Relaxed structures: Ti3AlC2

In Ti3AlC2, one C atom in 16 was replaced by B, P or Ge. All runs used one cell of 48 atoms, in which the atoms and the lattice relaxed.

Ti3AlC2 (P63/mmc), relaxed in r2SCAN+SOC:
{"group": "P6_3/mmc", "cell": {"a": 3.069, "c": 18.632}, "sites": [["Al", "2b", 0, 0, 0.25], ["C", "4f", "1/3", "2/3", 0.0694], ["Ti", "2a", 0, 0, 0], ["Ti", "4f", "1/3", "2/3", 0.6271]]}

B substituting for C in Ti3AlC2 (P63/mmc), 1 in 16, relaxed in r2SCAN:
{"group": "P3m1", "cell": {"a": 6.15, "c": 18.676}, "sites": [["Al", "1b", "1/3", "2/3", 0.2494], ["Al", "1b", "1/3", "2/3", 0.7516], ["Al", "3d", 0.3326, 0.1663, 0.2496], ["Al", "3d", 0.3368, 0.1684, 0.7507], ["B", "1a", 0, 0, 0.57], ["C", "1a", 0, 0, 0.9309], ["C", "1c", "2/3", "1/3", 0.0695], ["C", "1c", "2/3", "1/3", 0.4295], ["C", "3d", 0.0001, 0.5, 0.569], ["C", "3d", 0.0001, 0.5001, 0.9311], ["C", "3d", 0.1667, 0.3333, 0.0695], ["C", "3d", 0.1669, 0.3338, 0.4299], ["Ti", "1a", 0, 0, 0.1269], ["Ti", "1a", 0, 0, 0.3728], ["Ti", "1b", "1/3", "2/3", 0.0003], ["Ti", "1b", "1/3", "2/3", 0.4995], ["Ti", "1c", "2/3", "1/3", 0.6261], ["Ti", "1c", "2/3", "1/3", 0.8738], ["Ti", "3d", 0, 0.5, 0.127], ["Ti", "3d", 0.0009, 0.5005, 0.3721], ["Ti", "3d", 0.1668, 0.3335, 0.8735], ["Ti", "3d", 0.1705, 0.341, 0.6283], ["Ti", "3d", 0.3333, 0.1666, 0.0003], ["Ti", "3d", 0.337, 0.1685, 0.499]]}

B substituting for C in Ti3AlC2 (P63/mmc), 1 in 16, relaxed in PBEsol:
{"group": "P3m1", "cell": {"a": 6.112, "c": 18.546}, "sites": [["Al", "1b", "1/3", "2/3", 0.2494], ["Al", "1b", "1/3", "2/3", 0.7516], ["Al", "3d", 0.3326, 0.1663, 0.2496], ["Al", "3d", 0.3361, 0.168, 0.7506], ["B", "1a", 0, 0, 0.5697], ["C", "1a", 0, 0, 0.9311], ["C", "1c", "2/3", "1/3", 0.0693], ["C", "1c", "2/3", "1/3", 0.4297], ["C", "3d", 0.0001, 0.5, 0.5687], ["C", "3d", 0.0001, 0.5, 0.9314], ["C", "3d", 0.1667, 0.3333, 0.0692], ["C", "3d", 0.1668, 0.3337, 0.4302], ["Ti", "1a", 0, 0, 0.1267], ["Ti", "1a", 0, 0, 0.3731], ["Ti", "1b", "1/3", "2/3", 0.0003], ["Ti", "1b", "1/3", "2/3", 0.4995], ["Ti", "1c", "2/3", "1/3", 0.6259], ["Ti", "1c", "2/3", "1/3", 0.874], ["Ti", "3d", 0.0011, 0.5006, 0.3723], ["Ti", "3d", 0.1668, 0.3335, 0.8737], ["Ti", "3d", 0.1708, 0.3415, 0.6282], ["Ti", "3d", 0.3333, 0.1666, 0.0003], ["Ti", "3d", 0.3376, 0.1688, 0.4989], ["Ti", "3d", 0.5, 0, 0.1267]]}

B substituting for C in Ti3AlC2 (P63/mmc), 1 in 16, relaxed in r2SCAN+SOC:
{"group": "P3m1", "cell": {"a": 6.15, "c": 18.676}, "sites": [["Al", "1b", "1/3", "2/3", 0.2494], ["Al", "1b", "1/3", "2/3", 0.7516], ["Al", "3d", 0.3326, 0.1663, 0.2496], ["Al", "3d", 0.3368, 0.1684, 0.7507], ["B", "1a", 0, 0, 0.57], ["C", "1a", 0, 0, 0.9309], ["C", "1c", "2/3", "1/3", 0.0695], ["C", "1c", "2/3", "1/3", 0.4295], ["C", "3d", 0.0001, 0.5, 0.569], ["C", "3d", 0.0001, 0.5001, 0.9311], ["C", "3d", 0.1667, 0.3333, 0.0695], ["C", "3d", 0.1669, 0.3338, 0.4299], ["Ti", "1a", 0, 0, 0.1269], ["Ti", "1a", 0, 0, 0.3728], ["Ti", "1b", "1/3", "2/3", 0.0003], ["Ti", "1b", "1/3", "2/3", 0.4995], ["Ti", "1c", "2/3", "1/3", 0.6261], ["Ti", "1c", "2/3", "1/3", 0.8738], ["Ti", "3d", 0, 0.5, 0.127], ["Ti", "3d", 0.001, 0.5005, 0.3721], ["Ti", "3d", 0.1668, 0.3335, 0.8735], ["Ti", "3d", 0.1705, 0.341, 0.6283], ["Ti", "3d", 0.3333, 0.1666, 0.0003], ["Ti", "3d", 0.337, 0.1685, 0.499]]}

B substituting for C in Ti3AlC2 (P63/mmc), 1 in 16, relaxed in HSE06:
{"group": "P3m1", "cell": {"a": 6.123, "c": 18.596}, "sites": [["Al", "1b", "1/3", "2/3", 0.2494], ["Al", "1b", "1/3", "2/3", 0.7516], ["Al", "3d", 0.3327, 0.1663, 0.2496], ["Al", "3d", 0.3363, 0.1682, 0.7508], ["B", "1a", 0, 0, 0.5698], ["C", "1a", 0, 0, 0.9309], ["C", "1c", "2/3", "1/3", 0.0695], ["C", "1c", "2/3", "1/3", 0.4296], ["C", "3d", 0.0001, 0.5, 0.569], ["C", "3d", 0.0001, 0.5001, 0.9312], ["C", "3d", 0.1667, 0.3333, 0.0695], ["C", "3d", 0.1669, 0.3339, 0.4299], ["Ti", "1a", 0, 0, 0.1267], ["Ti", "1a", 0, 0, 0.3731], ["Ti", "1b", "1/3", "2/3", 0.0003], ["Ti", "1b", "1/3", "2/3", 0.4995], ["Ti", "1c", "2/3", "1/3", 0.6258], ["Ti", "1c", "2/3", "1/3", 0.8741], ["Ti", "3d", 0, 0.5, 0.1267], ["Ti", "3d", 0.001, 0.5005, 0.3723], ["Ti", "3d", 0.1668, 0.3336, 0.8738], ["Ti", "3d", 0.1704, 0.3408, 0.6279], ["Ti", "3d", 0.3333, 0.1667, 0.0003], ["Ti", "3d", 0.3371, 0.1685, 0.499]]}

P substituting for C in Ti3AlC2 (P63/mmc), 1 in 16, relaxed in r2SCAN:
{"group": "P3m1", "cell": {"a": 6.191, "c": 18.658}, "sites": [["Al", "1b", "1/3", "2/3", 0.2487], ["Al", "1b", "1/3", "2/3", 0.755], ["Al", "3d", 0.3318, 0.1659, 0.2491], ["Al", "3d", 0.3412, 0.1706, 0.7512], ["C", "1a", 0, 0, 0.9311], ["C", "1c", "2/3", "1/3", 0.0697], ["C", "1c", "2/3", "1/3", 0.4271], ["C", "3d", 0.0003, 0.5001, 0.9314], ["C", "3d", 0.1667, 0.3334, 0.0697], ["C", "3d", 0.1675, 0.335, 0.4286], ["C", "3d", 0.5, 0.0001, 0.5687], ["P", "1a", 0, 0, 0.5716], ["Ti", "1a", 0, 0, 0.1267], ["Ti", "1a", 0, 0, 0.3723], ["Ti", "1b", "1/3", "2/3", 0.0005], ["Ti", "1b", "1/3", "2/3", 0.4985], ["Ti", "1c", "2/3", "1/3", 0.6264], ["Ti", "1c", "2/3", "1/3", 0.8747], ["Ti", "3d", 0.0001, 0.5, 0.1268], ["Ti", "3d", 0.0029, 0.5014, 0.3706], ["Ti", "3d", 0.1665, 0.333, 0.8741], ["Ti", "3d", 0.1808, 0.3615, 0.6321], ["Ti", "3d", 0.3333, 0.1666, 0.0006], ["Ti", "3d", 0.3477, 0.1739, 0.4965]]}

P substituting for C in Ti3AlC2 (P63/mmc), 1 in 16, relaxed in PBEsol:
{"group": "P3m1", "cell": {"a": 6.153, "c": 18.52}, "sites": [["Al", "1b", "1/3", "2/3", 0.2487], ["Al", "1b", "1/3", "2/3", 0.7553], ["Al", "3d", 0.332, 0.166, 0.2491], ["Al", "3d", 0.3394, 0.1697, 0.7511], ["C", "1a", 0, 0, 0.9315], ["C", "1c", "2/3", "1/3", 0.0694], ["C", "1c", "2/3", "1/3", 0.4271], ["C", "3d", 0.0002, 0.5001, 0.9316], ["C", "3d", 0.1667, 0.3334, 0.0694], ["C", "3d", 0.1674, 0.3348, 0.429], ["C", "3d", 0.5001, 0.0001, 0.5684], ["P", "1a", 0, 0, 0.5714], ["Ti", "1a", 0, 0, 0.1264], ["Ti", "1a", 0, 0, 0.3725], ["Ti", "1b", "1/3", "2/3", 0.0005], ["Ti", "1b", "1/3", "2/3", 0.4985], ["Ti", "1c", "2/3", "1/3", 0.6262], ["Ti", "1c", "2/3", "1/3", 0.8748], ["Ti", "3d", 0, 0.5, 0.1266], ["Ti", "3d", 0.003, 0.5015, 0.3708], ["Ti", "3d", 0.1664, 0.3328, 0.8744], ["Ti", "3d", 0.181, 0.362, 0.6319], ["Ti", "3d", 0.3333, 0.1666, 0.0005], ["Ti", "3d", 0.348, 0.174, 0.4964]]}

P substituting for C in Ti3AlC2 (P63/mmc), 1 in 16, relaxed in r2SCAN+SOC:
{"group": "P3m1", "cell": {"a": 6.19, "c": 18.659}, "sites": [["Al", "1b", "1/3", "2/3", 0.2487], ["Al", "1b", "1/3", "2/3", 0.755], ["Al", "3d", 0.3318, 0.1659, 0.2491], ["Al", "3d", 0.3413, 0.1706, 0.7512], ["C", "1a", 0, 0, 0.9312], ["C", "1c", "2/3", "1/3", 0.0697], ["C", "1c", "2/3", "1/3", 0.4271], ["C", "3d", 0.0003, 0.5001, 0.9314], ["C", "3d", 0.1667, 0.3334, 0.0697], ["C", "3d", 0.1675, 0.335, 0.4286], ["C", "3d", 0.5, 0.0001, 0.5687], ["P", "1a", 0, 0, 0.5716], ["Ti", "1a", 0, 0, 0.1267], ["Ti", "1a", 0, 0, 0.3723], ["Ti", "1b", "1/3", "2/3", 0.0005], ["Ti", "1b", "1/3", "2/3", 0.4985], ["Ti", "1c", "2/3", "1/3", 0.6264], ["Ti", "1c", "2/3", "1/3", 0.8747], ["Ti", "3d", 0, 0.5, 0.1268], ["Ti", "3d", 0.0029, 0.5014, 0.3706], ["Ti", "3d", 0.1665, 0.3329, 0.8741], ["Ti", "3d", 0.1808, 0.3615, 0.6321], ["Ti", "3d", 0.3332, 0.1666, 0.0006], ["Ti", "3d", 0.3477, 0.1739, 0.4965]]}

P substituting for C in Ti3AlC2 (P63/mmc), 1 in 16, relaxed in HSE06:
{"group": "P3m1", "cell": {"a": 6.163, "c": 18.572}, "sites": [["Al", "1b", "1/3", "2/3", 0.2487], ["Al", "1b", "1/3", "2/3", 0.7549], ["Al", "3d", 0.332, 0.166, 0.2491], ["Al", "3d", 0.3401, 0.1701, 0.7511], ["C", "1a", 0, 0, 0.9312], ["C", "1c", "2/3", "1/3", 0.0697], ["C", "1c", "2/3", "1/3", 0.4271], ["C", "3d", 0, 0.5, 0.5687], ["C", "3d", 0.0003, 0.5001, 0.9314], ["C", "3d", 0.1667, 0.3334, 0.0696], ["C", "3d", 0.1674, 0.3349, 0.4287], ["P", "1a", 0, 0, 0.5713], ["Ti", "1a", 0, 0, 0.1264], ["Ti", "1a", 0, 0, 0.3726], ["Ti", "1b", "1/3", "2/3", 0.0005], ["Ti", "1b", "1/3", "2/3", 0.4986], ["Ti", "1c", "2/3", "1/3", 0.6262], ["Ti", "1c", "2/3", "1/3", 0.8749], ["Ti", "3d", 0, 0.5, 0.1266], ["Ti", "3d", 0.0029, 0.5015, 0.3709], ["Ti", "3d", 0.1664, 0.3329, 0.8744], ["Ti", "3d", 0.1806, 0.3613, 0.6317], ["Ti", "3d", 0.3333, 0.1666, 0.0006], ["Ti", "3d", 0.348, 0.174, 0.4965]]}

Ge substituting for C in Ti3AlC2 (P63/mmc), 1 in 16, relaxed in r2SCAN:
{"group": "P3m1", "cell": {"a": 6.204, "c": 18.705}, "sites": [["Al", "1b", "1/3", "2/3", 0.2481], ["Al", "1b", "1/3", "2/3", 0.7575], ["Al", "3d", 0.3311, 0.1656, 0.2487], ["Al", "3d", 0.3445, 0.1723, 0.7517], ["C", "1a", 0, 0, 0.9315], ["C", "1c", "2/3", "1/3", 0.0698], ["C", "1c", "2/3", "1/3", 0.4258], ["C", "3d", 0.0002, 0.5001, 0.5682], ["C", "3d", 0.0003, 0.5002, 0.932], ["C", "3d", 0.1667, 0.3334, 0.0697], ["C", "3d", 0.1673, 0.3347, 0.4281], ["Ge", "1a", 0, 0, 0.5731], ["Ti", "1a", 0, 0, 0.1264], ["Ti", "1a", 0, 0, 0.3721], ["Ti", "1b", "1/3", "2/3", 0.0008], ["Ti", "1b", "1/3", "2/3", 0.4982], ["Ti", "1c", "2/3", "1/3", 0.6249], ["Ti", "1c", "2/3", "1/3", 0.8755], ["Ti", "3d", 0, 0.5, 0.1267], ["Ti", "3d", 0.0046, 0.5023, 0.3696], ["Ti", "3d", 0.1665, 0.333, 0.8748], ["Ti", "3d", 0.1853, 0.3705, 0.6335], ["Ti", "3d", 0.3333, 0.1666, 0.0008], ["Ti", "3d", 0.3519, 0.1759, 0.4948]]}

Ge substituting for C in Ti3AlC2 (P63/mmc), 1 in 16, relaxed in PBEsol:
{"group": "P3m1", "cell": {"a": 6.166, "c": 18.571}, "sites": [["Al", "1b", "1/3", "2/3", 0.2479], ["Al", "1b", "1/3", "2/3", 0.7579], ["Al", "3d", 0.3314, 0.1657, 0.2488], ["Al", "3d", 0.342, 0.171, 0.7517], ["C", "1a", 0, 0, 0.9319], ["C", "1c", "2/3", "1/3", 0.0696], ["C", "1c", "2/3", "1/3", 0.4257], ["C", "3d", 0.0001, 0.5, 0.5678], ["C", "3d", 0.0002, 0.5001, 0.9322], ["C", "3d", 0.1667, 0.3334, 0.0695], ["C", "3d", 0.1672, 0.3345, 0.4285], ["Ge", "1a", 0, 0, 0.573], ["Ti", "1a", 0, 0, 0.1262], ["Ti", "1a", 0, 0, 0.3724], ["Ti", "1b", "1/3", "2/3", 0.0008], ["Ti", "1b", "1/3", "2/3", 0.4982], ["Ti", "1c", "2/3", "1/3", 0.6247], ["Ti", "1c", "2/3", "1/3", 0.8756], ["Ti", "3d", 0.0049, 0.5025, 0.3698], ["Ti", "3d", 0.1664, 0.3328, 0.8751], ["Ti", "3d", 0.1859, 0.3718, 0.6335], ["Ti", "3d", 0.3333, 0.1667, 0.0008], ["Ti", "3d", 0.3525, 0.1762, 0.4946], ["Ti", "3d", 0.5, 0, 0.1264]]}

Ge substituting for C in Ti3AlC2 (P63/mmc), 1 in 16, relaxed in r2SCAN+SOC:
{"group": "P3m1", "cell": {"a": 6.204, "c": 18.705}, "sites": [["Al", "1b", "1/3", "2/3", 0.2481], ["Al", "1b", "1/3", "2/3", 0.7575], ["Al", "3d", 0.3311, 0.1655, 0.2487], ["Al", "3d", 0.3448, 0.1724, 0.7517], ["C", "1a", 0, 0, 0.9315], ["C", "1c", "2/3", "1/3", 0.0698], ["C", "1c", "2/3", "1/3", 0.4258], ["C", "3d", 0.0002, 0.5001, 0.5682], ["C", "3d", 0.0004, 0.5002, 0.932], ["C", "3d", 0.1667, 0.3334, 0.0697], ["C", "3d", 0.1673, 0.3347, 0.4281], ["Ge", "1a", 0, 0, 0.573], ["Ti", "1a", 0, 0, 0.1264], ["Ti", "1a", 0, 0, 0.3721], ["Ti", "1b", "1/3", "2/3", 0.0008], ["Ti", "1b", "1/3", "2/3", 0.4983], ["Ti", "1c", "2/3", "1/3", 0.6249], ["Ti", "1c", "2/3", "1/3", 0.8755], ["Ti", "3d", 0, 0.5, 0.1267], ["Ti", "3d", 0.0046, 0.5023, 0.3696], ["Ti", "3d", 0.1665, 0.333, 0.8748], ["Ti", "3d", 0.1852, 0.3704, 0.6335], ["Ti", "3d", 0.3333, 0.1666, 0.0008], ["Ti", "3d", 0.3519, 0.1759, 0.4948]]}

Ge substituting for C in Ti3AlC2 (P63/mmc), 1 in 16, relaxed in HSE06:
{"group": "P3m1", "cell": {"a": 6.178, "c": 18.623}, "sites": [["Al", "1b", "1/3", "2/3", 0.2481], ["Al", "1b", "1/3", "2/3", 0.7576], ["Al", "3d", 0.3316, 0.1658, 0.2488], ["Al", "3d", 0.343, 0.1715, 0.7516], ["C", "1a", 0, 0, 0.9316], ["C", "1c", "2/3", "1/3", 0.0698], ["C", "1c", "2/3", "1/3", 0.4258], ["C", "3d", 0.0003, 0.5001, 0.932], ["C", "3d", 0.0004, 0.5002, 0.5683], ["C", "3d", 0.1667, 0.3334, 0.0697], ["C", "3d", 0.1673, 0.3346, 0.4282], ["Ge", "1a", 0, 0, 0.5726], ["Ti", "1a", 0, 0, 0.1262], ["Ti", "1a", 0, 0, 0.3724], ["Ti", "1b", "1/3", "2/3", 0.0008], ["Ti", "1b", "1/3", "2/3", 0.4982], ["Ti", "1c", "2/3", "1/3", 0.6248], ["Ti", "1c", "2/3", "1/3", 0.8756], ["Ti", "3d", 0.0048, 0.5024, 0.3699], ["Ti", "3d", 0.1664, 0.3329, 0.8751], ["Ti", "3d", 0.1851, 0.3702, 0.6331], ["Ti", "3d", 0.3333, 0.1667, 0.0008], ["Ti", "3d", 0.3524, 0.1762, 0.4948], ["Ti", "3d", 0.5, 0, 0.1264]]}
